Relaxed structures: As

In a sheet of pure As, one As atom in 32 was replaced by P, Ge or Sb. All runs used one cell of 32 atoms, in which the atoms and the in-plane lattice relaxed.

P substituting for As in a sheet of As, 1 in 32, relaxed in PBEsol (GPAW) (doubtful: the cell's symmetry or starting geometry may have kept it from a lower structure):
32
Lattice="-7.3687 8.8506 0 -7.3687 -8.8506 0 0 0 15.4533" pbc="T T F"
As -7.369 -8.611 6.523
As -11.044 -4.16 6.518
As -7.369 -4.159 6.512
As -3.694 -4.16 6.518
As -11.054 0.261 6.536
As -7.369 0.275 6.538
As -3.684 0.261 6.536
As -12.902 1.932 6.501
As -1.835 1.932 6.501
As -7.369 4.672 6.534
As -9.208 6.365 6.519
As -5.529 6.365 6.519
As -9.205 -2.468 6.556
As -5.532 -2.468 6.556
As -9.219 1.957 6.55
As -5.519 1.957 6.55
P -7.369 -4.72 8.787
As -9.134 -6.315 8.892
As -5.603 -6.315 8.892
As -12.893 -1.969 8.924
As -1.844 -1.969 8.924
As -11.055 -0.276 8.937
As -7.369 -0.255 8.941
As -3.682 -0.276 8.937
As -11.079 4.18 8.92
As -7.369 4.161 8.943
As -3.658 4.18 8.92
As -7.369 8.568 8.93
As -9.204 -1.954 8.965
As -5.533 -1.954 8.965
As -9.232 2.481 8.952
As -5.505 2.481 8.952

Ge substituting for As in a sheet of As, 1 in 32, relaxed in PBEsol (GPAW) (doubtful: the cells may differ in a second way, such as a distortion that only some of them made, so their differences needn't come from the stated change):
32
Lattice="-7.4258 8.4976 0 -7.4258 -8.4976 0 0 0 15.4533" pbc="T T F"
As -7.426 -4.008 6.209
As -7.426 -8.228 6.43
As -11.142 -4.023 6.37
As -3.71 -4.023 6.37
As -11.156 0.232 6.415
As -7.426 0.207 6.388
As -3.696 0.232 6.415
As -7.426 4.484 6.391
As -9.277 -2.365 6.61
As -5.575 -2.365 6.61
As -9.283 1.873 6.65
As -5.569 1.873 6.65
As -13.008 1.935 6.717
As -1.843 1.935 6.717
As -9.285 6.144 6.655
As -5.567 6.144 6.655
Ge -7.426 -4.391 8.69
As -11.115 -0.261 8.825
As -7.426 -0.273 8.81
As -3.737 -0.261 8.825
As -11.13 4.016 8.795
As -7.426 4.013 8.805
As -3.721 4.016 8.795
As -7.426 8.277 8.839
As -9.241 -1.972 9.049
As -5.611 -1.972 9.049
As -9.27 -6.08 9.121
As -5.581 -6.08 9.121
As -12.991 -1.894 9.074
As -1.86 -1.894 9.074
As -9.278 2.355 9.064
As -5.573 2.355 9.064

Sb substituting for As in a sheet of As, 1 in 32, relaxed in PBEsol (GPAW) (doubtful: the cells may differ in a second way, such as a distortion that only some of them made, so their differences needn't come from the stated change):
32
Lattice="-7.4839 8.5912 0 -7.4839 -8.5912 0 0 0 15.4533" pbc="T T F"
As -9.366 -2.403 6.362
As -5.602 -2.403 6.362
As -13.094 1.929 6.441
As -9.349 1.892 6.387
As -5.619 1.892 6.387
As -1.874 1.929 6.441
As -9.355 6.214 6.411
As -5.612 6.214 6.411
As -7.484 -8.326 6.634
As -11.241 -4.06 6.621
As -3.727 -4.06 6.621
As -11.227 0.238 6.624
As -7.484 0.222 6.601
As -3.741 0.238 6.624
As -7.484 4.551 6.611
As -7.484 -4.044 6.662
As -13.099 -1.893 8.828
As -9.369 -1.906 8.767
As -5.599 -1.906 8.767
As -1.869 -1.893 8.828
As -9.33 2.381 8.801
As -5.638 2.381 8.801
As -9.445 -6.253 8.864
As -5.523 -6.253 8.864
As -7.484 -0.265 9.015
As -11.228 -0.229 9.046
As -3.74 -0.229 9.046
As -11.185 4.042 9.04
As -3.783 4.042 9.04
As -7.484 4.054 9.021
As -7.484 8.362 9.041
Sb -7.484 -4.46 9.289
